Relaxed structures: SbGaSe2Te

In SbGaSe2Te, a fraction x of the Te atoms was replaced by S. Every composition used one cell of 10 atoms with 2 of these sites, and the atoms and the lattice relaxed.

SbGaSe2Te (Pm), unstable to distortion according to a learned potential, relaxed in PBE+D3(BJ) (GPAW):
{"group": "Pm", "cell": {"a": 6.893, "b": 3.906, "c": 9.63, "beta": 103.19}, "sites": [["Ga", "1b", 0.1074, 0.5, 0.8262], ["Ga", "1b", 0.8946, 0.5, 0.1908], ["Sb", "1a", 0.4006, 0, 0.2103], ["Sb", "1a", 0.6121, 0, 0.8219], ["Se", "1a", 0.0033, 0, 0.0113], ["Se", "1a", 0.2118, 0, 0.6845], ["Se", "1b", 0.5043, 0.5, 0.0113], ["Se", "1b", 0.7468, 0.5, 0.6628], ["Te", "1a", 0.8048, 0, 0.3658], ["Te", "1b", 0.2727, 0.5, 0.3897]]}
